Trigonal SnMo2S8 from first principles

SnMo2S8 was modelled from ZrMo2O8 (P-3m1) by replacing O by S, then replacing Zr by Sn.

Method
The geometry is from r2SCAN+D3(BJ) (VASP, 450 eV cutoff) under symmetry constraints. Values from rev-vdW-DF2 (VASP) follow a separate relaxation.

Computing times, on virtual CPUs of a shared AMD EPYC server
Method | k-points | One run
r2SCAN+D3(BJ) (VASP) | 6×6×6 | not given
r2SCAN+D3(BJ) (GPAW) | 6×6×6 | 10 min on 8 CPUs
rev-vdW-DF2 (VASP) | 6×6×6 | not given
PBEsol+DMFT (w2dynamics) | 6×6×6 | not given
One run is the wall time to compute the 11-atom cell from scratch, at fixed geometry with those k-points, plus any analysis of its bands, orbitals and charges, which differs between methods. DMFT's k-points and times are for primitive cells, which can have fewer atoms, and one run covers its bands and all the iterations of its loop.

A machine-learned potential finds that this structure, once disturbed, distorts and gains at least 142 meV per atom. The formation energy's elemental references include the S8 molecule. The density of states is a broadened average over interpolated bands, and can be 20% or more from the value at the Fermi level itself.

Structure
Trigonal, P-3m1 (No. 164), with a = 7.091 Å, c = 6.455 Å
S 2d (2/3, 1/3, 0.349), 6i (0.1557, 0.3113, 0.265)
Sn 1a (0, 0, 0)
Mo 2d (1/3, 2/3, 0.325)

Properties
Property | Method and value
Formation energy (eV/atom) | r2SCAN+D3(BJ) gives −0.227, rev-vdW-DF2 gives −0.198
Volume per atom (Å³) | r2SCAN+D3(BJ) gives 25.56, rev-vdW-DF2 gives 25.78
Density of states within 0.4 eV of E_F (states/eV per atom) | r2SCAN+D3(BJ) gives 0.38, rev-vdW-DF2 gives 0.55

It has no band gap in r2SCAN+D3(BJ), and the states at the Fermi level are mainly S p. Dynamical mean-field theory (PBEsol+DMFT in w2dynamics; U = 3.2 eV and J = 0.53 eV on Mo d; a static U of 3 eV on S p) describes the paramagnet at 600 K. Such results depend on U and J, and some true Mott insulators stay metals. The paramagnet is a Fermi liquid. It has a mass enhancement of 1.0 and no large unscreened d moment.